Relaxed structures: In2GaN3

In In2GaN3, every In atom was replaced by Al, Sc or Y. Each began in the structure of In2GaN3, and the atoms and the lattice relaxed within its symmetry.

In2GaN3 (Cm), relaxed in TPSS (VASP):
{"group": "Cm", "cell": {"a": 12.723, "b": 3.436, "c": 8.183, "beta": 104.68}, "sites": [["Ga", "2a", 0.1154, 0, 0.2182], ["Ga", "2a", 0.2177, 0.5, 0.9503], ["In", "2a", 0.0583, 0, 0.611], ["In", "2a", 0.2738, 0.5, 0.5561], ["In", "2a", 0.3887, 0, 0.271], ["In", "2a", 0.4442, 0, 0.8972], ["N", "2a", 0.1046, 0.5, 0.0831], ["N", "2a", 0.1562, 0.5, 0.7062], ["N", "2a", 0.2537, 0, 0.3907], ["N", "2a", 0.3022, 0, 0.0052], ["N", "2a", 0.4288, 0.5, 0.7354], ["N", "2a", 0.4964, 0.5, 0.3356]]}

In2GaN3 (Cm), relaxed in PBE (CP2K):
{"group": "Cm", "cell": {"a": 12.82, "b": 3.463, "c": 8.247, "beta": 104.87}, "sites": [["Ga", "2a", 0.1154, 0, 0.2187], ["Ga", "2a", 0.2176, 0.5, 0.9504], ["In", "2a", 0.0582, 0, 0.6119], ["In", "2a", 0.2737, 0.5, 0.5557], ["In", "2a", 0.3889, 0, 0.2712], ["In", "2a", 0.4437, 0, 0.8962], ["N", "2a", 0.1041, 0.5, 0.0823], ["N", "2a", 0.1561, 0.5, 0.7049], ["N", "2a", 0.2545, 0, 0.3913], ["N", "2a", 0.303, 0, 0.0056], ["N", "2a", 0.4288, 0.5, 0.7354], ["N", "2a", 0.4961, 0.5, 0.3365]]}

Al2GaN3 (Cm), relaxed in PBEsol (VASP):
{"group": "Cm", "cell": {"a": 11.483, "b": 3.136, "c": 7.419, "beta": 104.79}, "sites": [["Al", "2a", 0.0551, 0, 0.6112], ["Al", "2a", 0.2788, 0.5, 0.5555], ["Al", "2a", 0.3884, 0, 0.2793], ["Al", "2a", 0.4444, 0, 0.8865], ["Ga", "2a", 0.1097, 0, 0.2247], ["Ga", "2a", 0.223, 0.5, 0.9435], ["N", "2a", 0.093, 0.5, 0.0675], ["N", "2a", 0.1499, 0.5, 0.6753], ["N", "2a", 0.2649, 0, 0.4079], ["N", "2a", 0.3228, 0, 0.0182], ["N", "2a", 0.4293, 0.5, 0.7377], ["N", "2a", 0.4807, 0.5, 0.3527]]}

Sc2GaN3 (Cm), relaxed in PBEsol (VASP):
{"group": "Cm", "cell": {"a": 11.076, "b": 3.49, "c": 7.806, "beta": 92.41}, "sites": [["Ga", "2a", 0.1164, 0, 0.2214], ["Ga", "2a", 0.2283, 0.5, 0.9383], ["N", "2a", 0.082, 0.5, 0.1017], ["N", "2a", 0.1456, 0.5, 0.7118], ["N", "2a", 0.2381, 0, 0.4111], ["N", "2a", 0.2995, 0, 0.0132], ["N", "2a", 0.4271, 0.5, 0.7422], ["N", "2a", 0.4615, 0.5, 0.3669], ["Sc", "2a", 0.0789, 0, 0.5925], ["Sc", "2a", 0.3007, 0.5, 0.5411], ["Sc", "2a", 0.3974, 0, 0.2495], ["Sc", "2a", 0.4645, 0, 0.8704]]}

Sc2GaN3 (Cm), relaxed in PBE (CP2K):
{"group": "Cm", "cell": {"a": 11.296, "b": 3.517, "c": 7.894, "beta": 93.61}, "sites": [["Ga", "2a", 0.1127, 0, 0.225], ["Ga", "2a", 0.2266, 0.5, 0.9403], ["N", "2a", 0.0828, 0.5, 0.1001], ["N", "2a", 0.1481, 0.5, 0.7087], ["N", "2a", 0.2393, 0, 0.4112], ["N", "2a", 0.3031, 0, 0.01], ["N", "2a", 0.4303, 0.5, 0.7398], ["N", "2a", 0.4616, 0.5, 0.3654], ["Sc", "2a", 0.0786, 0, 0.5942], ["Sc", "2a", 0.2998, 0.5, 0.5432], ["Sc", "2a", 0.3942, 0, 0.2513], ["Sc", "2a", 0.4627, 0, 0.8707]]}

Y2GaN3 (Cm), relaxed in TPSS (VASP):
{"group": "Cm", "cell": {"a": 12.01, "b": 3.674, "c": 8.396, "beta": 94.04}, "sites": [["Ga", "2a", 0.1135, 0, 0.2267], ["Ga", "2a", 0.2199, 0.5, 0.9454], ["N", "2a", 0.0897, 0.5, 0.1066], ["N", "2a", 0.1523, 0.5, 0.7219], ["N", "2a", 0.2354, 0, 0.4027], ["N", "2a", 0.294, 0, 0.0028], ["N", "2a", 0.4332, 0.5, 0.7366], ["N", "2a", 0.4678, 0.5, 0.3588], ["Y", "2a", 0.0806, 0, 0.5936], ["Y", "2a", 0.2995, 0.5, 0.545], ["Y", "2a", 0.392, 0, 0.2444], ["Y", "2a", 0.4621, 0, 0.8753]]}

Y2GaN3 (Cm), relaxed in PBE (CP2K):
{"group": "Cm", "cell": {"a": 12.664, "b": 3.636, "c": 8.393, "beta": 98.99}, "sites": [["Ga", "2a", 0.1116, 0, 0.2256], ["Ga", "2a", 0.2221, 0.5, 0.9482], ["N", "2a", 0.1081, 0.5, 0.0989], ["N", "2a", 0.1496, 0.5, 0.7171], ["N", "2a", 0.2368, 0, 0.4097], ["N", "2a", 0.3048, 0, 0.9933], ["N", "2a", 0.4365, 0.5, 0.7347], ["N", "2a", 0.4768, 0.5, 0.3315], ["Y", "2a", 0.069, 0, 0.5929], ["Y", "2a", 0.2841, 0.5, 0.5663], ["Y", "2a", 0.3773, 0, 0.2562], ["Y", "2a", 0.4633, 0, 0.8856]]}

Sc2GaN3 (Cm), held on the lattice of In2GaN3, relaxed in PBEsol (VASP):
{"group": "Cm", "cell": {"a": 12.608, "b": 3.404, "c": 8.108, "beta": 104.81}, "sites": [["Ga", "2a", 0.1129, 0, 0.2229], ["Ga", "2a", 0.2201, 0.5, 0.9488], ["N", "2a", 0.1012, 0.5, 0.081], ["N", "2a", 0.1531, 0.5, 0.6969], ["N", "2a", 0.2557, 0, 0.4008], ["N", "2a", 0.3106, 0, 0.0066], ["N", "2a", 0.4311, 0.5, 0.7352], ["N", "2a", 0.4868, 0.5, 0.3399], ["Sc", "2a", 0.059, 0, 0.6098], ["Sc", "2a", 0.2763, 0.5, 0.5581], ["Sc", "2a", 0.3863, 0, 0.2708], ["Sc", "2a", 0.4469, 0, 0.8892]]}

Sc2GaN3 (Cm), held on the lattice of In2GaN3, relaxed in PBE (CP2K):
{"group": "Cm", "cell": {"a": 12.82, "b": 3.463, "c": 8.247, "beta": 104.87}, "sites": [["Ga", "2a", 0.113, 0, 0.2235], ["Ga", "2a", 0.2203, 0.5, 0.9479], ["N", "2a", 0.0999, 0.5, 0.0793], ["N", "2a", 0.1527, 0.5, 0.6944], ["N", "2a", 0.2569, 0, 0.4017], ["N", "2a", 0.3121, 0, 0.008], ["N", "2a", 0.4306, 0.5, 0.7353], ["N", "2a", 0.4862, 0.5, 0.3421], ["Sc", "2a", 0.0588, 0, 0.611], ["Sc", "2a", 0.2765, 0.5, 0.5572], ["Sc", "2a", 0.387, 0, 0.2714], ["Sc", "2a", 0.4462, 0, 0.8881]]}
